Relaxed structures: Co2HfSi2

Shear strain was applied to Co2HfSi2 between [100] and [001]. The strain is the decrease of the right angle between them, in hundredths of a radian. Only the atoms relaxed in the strained cells.

Co2HfSi2 (I4/mmm), +1.2% shear strain between [100] and [001], relaxed in r2SCAN (our DFT code):
{"group": "C2/m", "cell": {"a": 10.204, "b": 3.698, "c": 3.698, "beta": 110.56}, "sites": [["Co", "4i", 0.25, 0, 0.751], ["Hf", "2a", 0, 0, 0], ["Si", "4i", 0.1217, 0.5, 0.6229]]}

Co2HfSi2 (I4/mmm), +1.2% shear strain between [100] and [001], relaxed in PBEsol (our DFT code):
{"group": "C2/m", "cell": {"a": 10.182, "b": 3.689, "c": 3.689, "beta": 110.55}, "sites": [["Co", "4i", 0.25, 0, 0.7511], ["Hf", "2a", 0, 0, 0], ["Si", "4i", 0.1215, 0.5, 0.6227]]}

Co2HfSi2 (I4/mmm), +1.2% shear strain between [100] and [001], relaxed in AM05 (VASP):
{"group": "C2/m", "cell": {"a": 10.166, "b": 3.682, "c": 3.682, "beta": 110.54}, "sites": [["Co", "4i", 0.25, 0, 0.7511], ["Hf", "2a", 0, 0, 0], ["Si", "4i", 0.1213, 0.5, 0.6225]]}

Co2HfSi2 (I4/mmm), +1.2% shear strain between [100] and [001], relaxed in vdW-DF3-opt2 (Quantum ESPRESSO):
{"group": "C2/m", "cell": {"a": 10.186, "b": 3.706, "c": 3.706, "beta": 110.65}, "sites": [["Co", "4i", 0.25, 0, 0.7511], ["Hf", "2a", 0, 0, 0], ["Si", "4i", 0.122, 0.5, 0.6232]]}

Co2HfSi2 (I4/mmm), +1.2% shear strain between [100] and [001], relaxed in HSE06 (our DFT code):
{"group": "C2/m", "cell": {"a": 10.146, "b": 3.697, "c": 3.697, "beta": 110.68}, "sites": [["Co", "4i", 0.25, 0, 0.7509], ["Hf", "2a", 0, 0, 0], ["Si", "4i", 0.1234, 0.5, 0.6246]]}

Co2HfSi2 (I4/mmm), +1.2% shear strain between [100] and [001], relaxed in HISS (our DFT code):
{"group": "C2/m", "cell": {"a": 10.06, "b": 3.687, "c": 3.687, "beta": 110.81}, "sites": [["Co", "4i", 0.25, 0.5, 0.2492], ["Hf", "2a", 0, 0, 0], ["Si", "4i", 0.1243, 0.5, 0.6255]]}

Co2HfSi2 (I4/mmm), +2.4% shear strain between [100] and [001], relaxed in r2SCAN (our DFT code):
{"group": "C2/m", "cell": {"a": 10.163, "b": 3.698, "c": 3.698, "beta": 109.96}, "sites": [["Co", "4i", 0.25, 0, 0.752], ["Hf", "2a", 0, 0, 0], ["Si", "4i", 0.1217, 0.5, 0.6241]]}

Co2HfSi2 (I4/mmm), +2.4% shear strain between [100] and [001], relaxed in PBEsol (our DFT code):
{"group": "C2/m", "cell": {"a": 10.141, "b": 3.689, "c": 3.689, "beta": 109.95}, "sites": [["Co", "4i", 0.25, 0, 0.7521], ["Hf", "2a", 0, 0, 0], ["Si", "4i", 0.1214, 0.5, 0.6239]]}

Co2HfSi2 (I4/mmm), +2.4% shear strain between [100] and [001], relaxed in AM05 (VASP):
{"group": "C2/m", "cell": {"a": 10.126, "b": 3.682, "c": 3.682, "beta": 109.94}, "sites": [["Co", "4i", 0.25, 0, 0.7522], ["Hf", "2a", 0, 0, 0], ["Si", "4i", 0.1213, 0.5, 0.6237]]}

Co2HfSi2 (I4/mmm), +2.4% shear strain between [100] and [001], relaxed in vdW-DF3-opt2 (Quantum ESPRESSO):
{"group": "C2/m", "cell": {"a": 10.144, "b": 3.706, "c": 3.706, "beta": 110.05}, "sites": [["Co", "4i", 0.25, 0, 0.7521], ["Hf", "2a", 0, 0, 0], ["Si", "4i", 0.122, 0.5, 0.6244]]}

Co2HfSi2 (I4/mmm), +2.4% shear strain between [100] and [001], relaxed in HSE06 (our DFT code):
{"group": "C2/m", "cell": {"a": 10.105, "b": 3.697, "c": 3.697, "beta": 110.08}, "sites": [["Co", "4i", 0.25, 0, 0.7517], ["Hf", "2a", 0, 0, 0], ["Si", "4i", 0.1234, 0.5, 0.6258]]}

Co2HfSi2 (I4/mmm), +2.4% shear strain between [100] and [001], relaxed in HISS (our DFT code):
{"group": "C2/m", "cell": {"a": 10.019, "b": 3.687, "c": 3.688, "beta": 110.22}, "sites": [["Co", "4i", 0.25, 0.5, 0.2483], ["Hf", "2a", 0, 0, 0], ["Si", "4i", 0.1243, 0.5, 0.6267]]}

Co2HfSi2 (I4/mmm), +3.6% shear strain between [100] and [001], relaxed in r2SCAN (our DFT code):
{"group": "C2/m", "cell": {"a": 10.122, "b": 3.698, "c": 3.699, "beta": 109.35}, "sites": [["Co", "4i", 0.25, 0, 0.753], ["Hf", "2a", 0, 0, 0], ["Si", "4i", 0.1217, 0.5, 0.6252]]}

Co2HfSi2 (I4/mmm), +3.6% shear strain between [100] and [001], relaxed in PBEsol (our DFT code):
{"group": "C2/m", "cell": {"a": 10.1, "b": 3.689, "c": 3.689, "beta": 109.35}, "sites": [["Co", "4i", 0.25, 0, 0.7531], ["Hf", "2a", 0, 0, 0], ["Si", "4i", 0.1214, 0.5, 0.6251]]}

Co2HfSi2 (I4/mmm), +3.6% shear strain between [100] and [001], relaxed in AM05 (VASP):
{"group": "C2/m", "cell": {"a": 10.085, "b": 3.682, "c": 3.683, "beta": 109.34}, "sites": [["Co", "4i", 0.25, 0, 0.7533], ["Hf", "2a", 0, 0, 0], ["Si", "4i", 0.1213, 0.5, 0.6249]]}

Co2HfSi2 (I4/mmm), +3.6% shear strain between [100] and [001], relaxed in vdW-DF3-opt2 (Quantum ESPRESSO):
{"group": "C2/m", "cell": {"a": 10.104, "b": 3.706, "c": 3.706, "beta": 109.44}, "sites": [["Co", "4i", 0.25, 0, 0.7532], ["Hf", "2a", 0, 0, 0], ["Si", "4i", 0.122, 0.5, 0.6255]]}

Co2HfSi2 (I4/mmm), +3.6% shear strain between [100] and [001], relaxed in HSE06 (our DFT code):
{"group": "C2/m", "cell": {"a": 10.064, "b": 3.697, "c": 3.698, "beta": 109.48}, "sites": [["Co", "4i", 0.25, 0.5, 0.2474], ["Hf", "2a", 0, 0, 0], ["Si", "4i", 0.1234, 0.5, 0.627]]}

Co2HfSi2 (I4/mmm), +3.6% shear strain between [100] and [001], relaxed in HISS (our DFT code):
{"group": "C2/m", "cell": {"a": 9.978, "b": 3.687, "c": 3.688, "beta": 109.61}, "sites": [["Co", "4i", 0.25, 0.5, 0.2475], ["Hf", "2a", 0, 0, 0], ["Si", "4i", 0.1243, 0.5, 0.6279]]}
